Relaxed structures: ZrNi2Ge

In ZrNi2Ge, every Ge atom was replaced by Si or Sn. Each began in the structure of ZrNi2Ge, and the atoms and the lattice relaxed within its symmetry.

ZrNi2Si (P63/mmc), relaxed in PBEsol (VASP):
{"group": "P6_3/mmc", "cell": {"a": 3.941, "c": 8.056}, "sites": [["Ni", "4f", "1/3", "2/3", 0.581], ["Si", "2a", 0, 0, 0], ["Zr", "2c", "1/3", "2/3", 0.25]]}

ZrNi2Sn (P63/mmc), relaxed in PBEsol (VASP):
{"group": "P6_3/mmc", "cell": {"a": 4.231, "c": 8.031}, "sites": [["Ni", "4f", "1/3", "2/3", 0.5911], ["Sn", "2a", 0, 0, 0], ["Zr", "2c", "1/3", "2/3", 0.25]]}

ZrNi2Sn (P63/mmc), held on the lattice of ZrNi2Ge, relaxed in r2SCAN (VASP):
{"group": "P6_3/mmc", "cell": {"a": 4.029, "c": 8.104}, "sites": [["Ni", "4f", "1/3", "2/3", 0.5949], ["Sn", "2a", 0, 0, 0], ["Zr", "2c", "1/3", "2/3", 0.25]]}

ZrNi2Sn (P63/mmc), held on the lattice of ZrNi2Ge, relaxed in PBEsol (VASP):
{"group": "P6_3/mmc", "cell": {"a": 4.019, "c": 8.025}, "sites": [["Ni", "4f", "1/3", "2/3", 0.5948], ["Sn", "2a", 0, 0, 0], ["Zr", "2c", "1/3", "2/3", 0.25]]}
